Relaxed structures: Ni3Fe

Biaxial strain was applied to Ni3Fe in the (001) plane. Positive strain is tensile. The atoms and the rest of the lattice relaxed, so that the only stress is the imposed one.

Ni3Fe (Pm-3m), -1.5% biaxial strain in the (001) plane, spin-polarized, relaxed in PBE (VASP):
{"group": "P4/mmm", "cell": {"a": 3.488, "c": 3.599}, "sites": [["Fe", "1a", 0, 0, 0], ["Ni", "1c", 0.5, 0.5, 0], ["Ni", "2e", 0, 0.5, 0.5]]}

Ni3Fe (Pm-3m), -3% biaxial strain in the (001) plane, spin-polarized, relaxed in PBE (VASP):
{"group": "P4/mmm", "cell": {"a": 3.435, "c": 3.657}, "sites": [["Fe", "1a", 0, 0, 0], ["Ni", "1c", 0.5, 0.5, 0], ["Ni", "2e", 0, 0.5, 0.5]]}

Ni3Fe (Pm-3m), -4.5% biaxial strain in the (001) plane, spin-polarized, relaxed in PBE (VASP):
{"group": "P4/mmm", "cell": {"a": 3.382, "c": 3.712}, "sites": [["Fe", "1a", 0, 0, 0], ["Ni", "1c", 0.5, 0.5, 0], ["Ni", "2e", 0, 0.5, 0.5]]}

Ni3Fe (Pm-3m), -4.5% biaxial strain in the (001) plane, other dimensions held, spin-polarized, relaxed in PBE (VASP):
{"group": "P4/mmm", "cell": {"a": 3.382, "c": 3.541}, "sites": [["Fe", "1a", 0, 0, 0], ["Ni", "1c", 0.5, 0.5, 0], ["Ni", "2e", 0, 0.5, 0.5]]}
